Relaxed structures from a DFT study of Nb on Te's site in TeO2 (P41212)

They can include metastable forms and reference structures, such as a clean host or a free molecule. Learned potentials proposed many of the starting structures, and made any amorphous part.

A periodic cell (NbO32Te15, charge +1), relaxed in DD-RSH-CAM:
48
Lattice="-9.6885 0 0 0 -9.6885 0 -4.8443 -4.8443 7.7035" pbc="T T T"
Te -9.488 -4.667 0.025
Te -4.644 -4.649 0.007
Nb -9.423 -9.345 0.187
O -3.162 -1.089 0.477
O -3.117 -5.941 0.578
O -7.871 -5.845 0.596
O -8.267 -1.162 0.644
O -4.177 -8.353 1.364
O -8.898 -8.218 1.416
O -9.045 -3.558 1.445
O -4.091 -3.499 1.369
Te -2.616 -2.23 1.821
Te -7.525 -2.276 1.944
Te -2.625 -7.071 1.96
Te -7.287 -6.905 1.996
O -10.709 -10.201 2.161
O -6.166 -10.43 2.483
O -10.945 -5.591 2.486
O -6.022 -5.431 2.509
O -3.597 -11.337 3.265
O -8.549 -11.445 3.385
O -3.717 -6.552 3.358
O -8.418 -6.452 3.376
Te -9.821 -9.828 3.762
Te -5.061 -9.919 3.882
Te -9.875 -5.016 3.879
Te -4.964 -4.999 3.98
O -11.419 -8.59 4.347
O -6.552 -8.579 4.433
O -11.495 -3.803 4.426
O -6.596 -3.786 4.426
O -10.457 -11.006 5.051
O -5.517 -11.1 5.238
O -10.341 -6.197 5.223
O -5.49 -6.122 5.349
Te -11.91 -12.24 5.711
Te -11.902 -7.467 5.742
Te -7.116 -12.402 5.83
Te -7.086 -7.463 5.803
O -13.264 -8.956 6.328
O -8.404 -8.994 6.308
O -8.502 -4.148 6.259
O -13.275 -13.765 6.489
O -10.811 -12.737 7.117
O -6.117 -13.187 7.211
O -10.825 -7.99 7.157
O -6.016 -7.994 7.223
Te -9.574 -14.31 7.702

A periodic cell (NbO32Te15, net moment 1 μB), relaxed in DD-RSH-CAM:
48
Lattice="-9.6885 0 0 0 -9.6885 0 -4.8443 -4.8443 7.7035" pbc="T T T"
Te -9.497 -4.657 0.051
Te -4.651 -4.64 0.078
Nb -9.497 -9.413 0.21
O -3.415 -1.315 0.266
O -3.128 -6.021 0.568
O -8.098 -1.115 0.61
O -7.946 -5.899 0.651
O -1.113 -10.357 1.163
O -4.097 -8.473 1.394
O -9.046 -3.524 1.44
O -8.963 -8.3 1.464
O -4.041 -3.586 1.46
Te -2.496 -2.128 1.649
Te -2.61 -7.093 1.98
Te -7.367 -6.98 2.043
Te -7.495 -2.233 1.959
O -6.103 -10.419 2.457
O -10.988 -5.558 2.524
O -6.088 -5.515 2.567
O -3.395 -11.062 3.094
O -8.542 -11.428 3.394
O -3.737 -6.587 3.356
O -8.507 -6.511 3.407
Te -4.968 -9.881 3.82
Te -9.892 -4.983 3.904
Te -9.914 -9.905 3.978
Te -4.989 -5.005 3.986
O -6.561 -8.598 4.435
O -6.612 -3.792 4.422
O -11.407 -8.536 4.48
O -11.402 -3.695 4.451
O -5.4 -11.123 5.122
O -10.385 -6.113 5.284
O -10.318 -10.946 5.427
O -5.472 -6.101 5.386
Te -12.033 -12.342 5.846
Te -7.081 -12.337 5.794
Te -7.119 -7.484 5.792
Te -11.93 -7.421 5.855
O -8.508 -4.03 6.296
O -13.242 -8.95 6.382
O -8.396 -8.963 6.38
O -13.245 -4.109 6.373
O -6.008 -13.004 7.134
O -6.026 -8.013 7.203
O -10.825 -7.942 7.245
O -10.91 -12.752 7.263
Te -9.597 -14.319 7.685

A periodic cell (NbO32Te15, charge -1), relaxed in DD-RSH-CAM:
48
Lattice="-9.6885 0 0 0 -9.6885 0 -4.8443 -4.8443 7.7035" pbc="T T T"
Te -4.733 -9.494 0.004
Nb -9.451 -9.378 0.106
Te -9.506 -4.676 0.053
Te -4.601 -4.647 0.11
O -3.458 -1.314 0.384
O -3.098 -6.078 0.556
O -8.121 -1.118 0.615
O -7.914 -5.878 0.66
O -1.132 -10.302 0.986
O -4.088 -8.496 1.428
O -8.933 -8.253 1.376
O -9.045 -3.544 1.438
O -3.972 -3.636 1.493
Te -2.406 -1.983 1.777
Te -7.501 -2.243 1.95
Te -2.588 -7.105 2.002
Te -7.374 -7.003 2.033
O -6.193 -10.371 2.483
O -10.977 -5.554 2.515
O -6.097 -5.52 2.599
O -3.579 -11.126 3.146
O -8.564 -11.538 3.39
O -3.724 -6.571 3.355
O -8.522 -6.527 3.39
Te -5.006 -9.85 3.813
Te -10.076 -10.079 3.872
Te -9.866 -5.004 3.897
Te -4.984 -4.976 3.989
O -11.535 -8.593 4.434
O -6.563 -8.51 4.443
O -11.341 -3.665 4.445
O -6.593 -3.733 4.407
O -5.48 -11.033 5.161
O -10.396 -6.148 5.246
O -5.469 -6.036 5.416
O -10.311 -10.996 5.511
Te -11.932 -12.269 5.827
Te -7.091 -12.29 5.783
Te -11.937 -7.471 5.831
Te -7.132 -7.485 5.851
O -13.21 -4.116 6.317
O -8.481 -4.056 6.325
O -13.246 -8.983 6.387
O -8.327 -8.981 6.419
O -5.971 -12.923 7.093
O -10.8 -7.982 7.199
O -5.979 -8.014 7.212
O -10.915 -12.764 7.298
